Relaxed structures: Ta2NbSi6

The outermost plane of Ta on both faces of a (001) film of Ta2NbSi6 was replaced by Mo, Hf or W. The film has 18 atoms in its cell. They relaxed, at the in-plane lattice that an earlier step gave it.

A (001) film of Ta2NbSi6, about 13 Å thick ({0001} on the underlying hexagonal axes), relaxed in PBEsol (VASP):
18
Lattice="4.7661 -0.0002 0 -2.3818 4.1271 0 0 0 23.9591" pbc="T T F"
Si -0.003 1.416 6.431
Si 2.387 2.711 6.431
Ta 2.383 0 6.574
Si 1.136 0.651 8.674
Nb -1.191 2.064 8.712
Si 1.248 3.476 8.674
Si 3.618 0.656 10.88
Ta 1.192 2.063 10.884
Si -1.234 3.471 10.88
Ta 2.383 0 13.075
Si 0.006 1.322 13.079
Si 2.378 2.805 13.079
Nb -1.191 2.064 15.247
Si 1.132 0.658 15.285
Si 1.253 3.469 15.285
Ta 1.192 2.063 17.385
Si 3.541 0.711 17.528
Si -1.157 3.416 17.528

A (001) film of Ta2NbSi6, about 13 Å thick ({0001} on the underlying hexagonal axes), with Mo for the outermost Ta, relaxed in PBEsol (VASP):
18
Lattice="4.7661 -0.0002 0 -2.3818 4.1271 0 0 0 24.097" pbc="T T F"
Si 0.005 1.425 6.536
Si 2.379 2.702 6.536
Mo 2.383 0 6.755
Si 1.124 0.647 8.731
Si 1.261 3.48 8.731
Nb -1.191 2.064 8.798
Ta 1.192 2.063 10.946
Si 3.621 0.65 10.952
Si -1.237 3.477 10.952
Si 0.01 1.316 13.145
Si 2.374 2.81 13.145
Ta 2.383 0 13.151
Nb -1.191 2.064 15.299
Si 1.122 0.649 15.366
Si 1.262 3.478 15.366
Mo 1.192 2.063 17.342
Si 3.53 0.708 17.56
Si -1.146 3.419 17.56

A (001) film of Ta2NbSi6, about 13 Å thick ({0001} on the underlying hexagonal axes), with Hf for the outermost Ta, relaxed in PBEsol (VASP):
18
Lattice="4.7661 -0.0002 0 -2.3818 4.1271 0 0 0 24.097" pbc="T T F"
Hf 2.383 0 6.443
Si -0.002 1.397 6.568
Si 2.386 2.73 6.568
Si 1.162 0.646 8.733
Si 1.223 3.48 8.733
Nb -1.191 2.064 8.795
Ta 1.192 2.063 10.948
Si 3.623 0.654 10.954
Si -1.239 3.473 10.954
Ta 2.383 0 13.149
Si 0.006 1.317 13.143
Si 2.379 2.81 13.143
Nb -1.191 2.064 15.302
Si 1.141 0.683 15.364
Si 1.243 3.444 15.364
Si 3.557 0.7 17.529
Si -1.173 3.427 17.529
Hf 1.192 2.063 17.654

A (001) film of Ta2NbSi6, about 13 Å thick ({0001} on the underlying hexagonal axes), with W for the outermost Ta, relaxed in PBEsol (VASP):
18
Lattice="4.7661 -0.0002 0 -2.3818 4.1271 0 0 0 24.097" pbc="T T F"
Si -0.02 1.427 6.497
Si 2.405 2.7 6.497
W 2.383 0 6.764
Si 1.114 0.653 8.737
Si 1.27 3.474 8.737
Nb -1.191 2.064 8.788
Si 3.619 0.651 10.948
Si -1.235 3.476 10.948
Ta 1.192 2.063 10.952
Ta 2.383 0 13.145
Si 0.01 1.319 13.149
Si 2.374 2.808 13.149
Nb -1.191 2.064 15.309
Si 1.122 0.638 15.36
Si 1.262 3.489 15.36
W 1.192 2.063 17.333
Si 3.541 0.731 17.6
Si -1.157 3.396 17.6
